Relaxed structures: NbWSSe3

Superlattices of NbWSSe3 and NbMoSSe3 were built with (010) interfaces. Each has n planes of W and then n of Mo, and n was varied. Indices refer to the conventional cell of the ordered crystal (Pmm2). Each stands free: its atoms and lattice relaxed, so the two kinds of layer share one in-plane lattice. The two pure crystals are given unstrained, in the same structure.

Nb2MoWS2Se6 (Pmm2), 1 + 1 superlattice, relaxed in rVV10 (VASP):
{"group": "Pmm2", "cell": {"a": 3.407, "b": 12.841, "c": 5.894}, "sites": [["Mo", "1d", 0.5, 0.5, 0.8397], ["Nb", "1b", 0, 0.5, 0.3257], ["Nb", "1c", 0.5, 0, 0.1822], ["S", "2g", 0, 0.123, 0.3367], ["Se", "2g", 0, 0.3698, 0.67], ["Se", "2h", 0.5, 0.1292, 0.8295], ["Se", "2h", 0.5, 0.3652, 0.1642], ["W", "1a", 0, 0, 0.6517]]}

Nb2MoWS2Se6 (Pm), 2 + 2 superlattice, relaxed in rVV10 (VASP):
{"group": "Pm", "cell": {"a": 5.894, "b": 3.407, "c": 25.716, "beta": 90.03}, "sites": [["Mo", "1a", 0.344, 0, 0.4999], ["Mo", "1b", 0.1608, 0.5, 0.2504], ["Nb", "1a", 0.6755, 0, 0.2504], ["Nb", "1a", 0.6781, 0, 0.7495], ["Nb", "1b", 0.8185, 0.5, 0.0002], ["Nb", "1b", 0.8189, 0.5, 0.4998], ["S", "1a", 0.6626, 0, 0.4389], ["S", "1a", 0.6628, 0, 0.5609], ["S", "1a", 0.6637, 0, 0.9388], ["S", "1a", 0.6641, 0, 0.0616], ["Se", "1a", 0.3299, 0, 0.6848], ["Se", "1a", 0.3302, 0, 0.8143], ["Se", "1a", 0.3307, 0, 0.1853], ["Se", "1a", 0.331, 0, 0.3154], ["Se", "1b", 0.1696, 0.5, 0.4353], ["Se", "1b", 0.1699, 0.5, 0.5645], ["Se", "1b", 0.171, 0.5, 0.9356], ["Se", "1b", 0.1712, 0.5, 0.0648], ["Se", "1b", 0.8351, 0.5, 0.6815], ["Se", "1b", 0.8354, 0.5, 0.8176], ["Se", "1b", 0.8365, 0.5, 0.183], ["Se", "1b", 0.8368, 0.5, 0.3177], ["W", "1a", 0.3487, 0, 0.0002], ["W", "1b", 0.1548, 0.5, 0.7495]]}
